Relaxed structures: NaLaHfO4

In NaLaHfO4, every Hf atom was replaced by V, Ge or Zr. Each began in the structure of NaLaHfO4, and the atoms and the lattice relaxed within its symmetry.

NaLaVO4 (P4/nmm), spin-polarized, not the ground state, relaxed in PBEsol:
{"group": "P4/nmm", "origin": 2, "cell": {"a": 3.741, "c": 12.575}, "sites": [["La", "2c", 0.25, 0.25, 0.6133], ["Na", "2c", 0.25, 0.25, 0.9079], ["O", "2c", 0.25, 0.25, 0.0907], ["O", "2c", 0.25, 0.25, 0.4243], ["O", "4f", 0.25, 0.75, 0.2559], ["V", "2c", 0.25, 0.25, 0.2255]]}

NaLaGeO4 (P4/nmm), relaxed in PBEsol (doubtful: two programs disagree under PBEsol):
{"group": "P4/nmm", "origin": 2, "cell": {"a": 3.586, "c": 13.742}, "sites": [["Ge", "2c", 0.25, 0.25, 0.2187], ["La", "2c", 0.25, 0.25, 0.6078], ["Na", "2c", 0.25, 0.25, 0.9265], ["O", "2c", 0.25, 0.25, 0.0926], ["O", "2c", 0.25, 0.25, 0.4305], ["O", "4f", 0.25, 0.75, 0.2624]]}

NaLaZrO4 (P4/nmm), relaxed in PBEsol (doubtful: two programs disagree under PBEsol):
{"group": "P4/nmm", "origin": 2, "cell": {"a": 3.9, "c": 13.636}, "sites": [["La", "2c", 0.25, 0.25, 0.6016], ["Na", "2c", 0.25, 0.25, 0.9299], ["O", "2c", 0.25, 0.25, 0.0944], ["O", "2c", 0.25, 0.25, 0.4346], ["O", "4f", 0.25, 0.75, 0.28], ["Zr", "2c", 0.25, 0.25, 0.2355]]}

NaLaGeO4 (P4/nmm), held on the lattice of NaLaHfO4, relaxed in r2SCAN (doubtful: two programs disagree under PBEsol):
{"group": "P4/nmm", "origin": 2, "cell": {"a": 3.9, "c": 13.673}, "sites": [["Ge", "2c", 0.25, 0.25, 0.2353], ["La", "2c", 0.25, 0.25, 0.607], ["Na", "2c", 0.25, 0.25, 0.9139], ["O", "2c", 0.25, 0.25, 0.1083], ["O", "2c", 0.25, 0.25, 0.4294], ["O", "4f", 0.25, 0.75, 0.2717]]}

NaLaGeO4 (P4/nmm), held on the lattice of NaLaHfO4, relaxed in PBEsol (doubtful: two programs disagree under PBEsol):
{"group": "P4/nmm", "origin": 2, "cell": {"a": 3.886, "c": 13.594}, "sites": [["Ge", "2c", 0.25, 0.25, 0.243], ["La", "2c", 0.25, 0.25, 0.605], ["Na", "2c", 0.25, 0.25, 0.9052], ["O", "2c", 0.25, 0.25, 0.1147], ["O", "2c", 0.25, 0.25, 0.428], ["O", "4f", 0.25, 0.75, 0.278]]}
